Relaxed structures: Sn4GeSi7

In Sn4GeSi7, every Si atom was replaced by C or Pb. Each began in the structure of Sn4GeSi7, and the atoms and the lattice relaxed within its symmetry.

Sn4GeSi7 (Cm), relaxed in WC (SIESTA):
{"group": "Cm", "cell": {"a": 18.15, "b": 4.103, "c": 8.329, "beta": 103.66}, "sites": [["Ge", "2a", 0.3303, 0.5, 0.4183], ["Si", "2a", 0.0013, 0.5, 0.7536], ["Si", "2a", 0.0787, 0, 0.8025], ["Si", "2a", 0.1721, 0, 0.0663], ["Si", "2a", 0.2486, 0.5, 0.1242], ["Si", "2a", 0.2533, 0.5, 0.6203], ["Si", "2a", 0.4115, 0, 0.4779], ["Si", "2a", 0.4217, 0, 0.9434], ["Sn", "2a", 0.0905, 0, 0.2792], ["Sn", "2a", 0.1683, 0, 0.6015], ["Sn", "2a", 0.3357, 0.5, 0.9131], ["Sn", "2a", 0.488, 0, 0.2497]]}

Sn4GePb7 (Cm), relaxed in PBEsol (VASP):
{"group": "Cm", "cell": {"a": 20.624, "b": 4.716, "c": 9.491, "beta": 103.36}, "sites": [["Ge", "2a", 0.1659, 0, 0.5836], ["Pb", "2a", 0.0012, 0.5, 0.2571], ["Pb", "2a", 0.0828, 0.5, 0.0379], ["Pb", "2a", 0.0923, 0.5, 0.5502], ["Pb", "2a", 0.2451, 0, 0.8599], ["Pb", "2a", 0.2454, 0, 0.3854], ["Pb", "2a", 0.3351, 0.5, 0.907], ["Pb", "2a", 0.4114, 0.5, 0.2132], ["Sn", "2a", 0.0011, 0.5, 0.7439], ["Sn", "2a", 0.1679, 0, 0.083], ["Sn", "2a", 0.3307, 0.5, 0.4264], ["Sn", "2a", 0.421, 0.5, 0.7026]]}

Sn4GePb7 (Cm), relaxed in WC (SIESTA):
{"group": "Cm", "cell": {"a": 20.757, "b": 4.75, "c": 9.556, "beta": 103.36}, "sites": [["Ge", "2a", 0.3341, 0.5, 0.4162], ["Pb", "2a", 0.0885, 0, 0.7869], ["Pb", "2a", 0.1649, 0, 0.093], ["Pb", "2a", 0.2544, 0.5, 0.6146], ["Pb", "2a", 0.2549, 0.5, 0.1396], ["Pb", "2a", 0.4078, 0, 0.4499], ["Pb", "2a", 0.4172, 0, 0.9624], ["Pb", "2a", 0.4988, 0, 0.7431], ["Sn", "2a", 0.079, 0, 0.2977], ["Sn", "2a", 0.1692, 0, 0.5737], ["Sn", "2a", 0.3322, 0.5, 0.9167], ["Sn", "2a", 0.4991, 0, 0.2562]]}
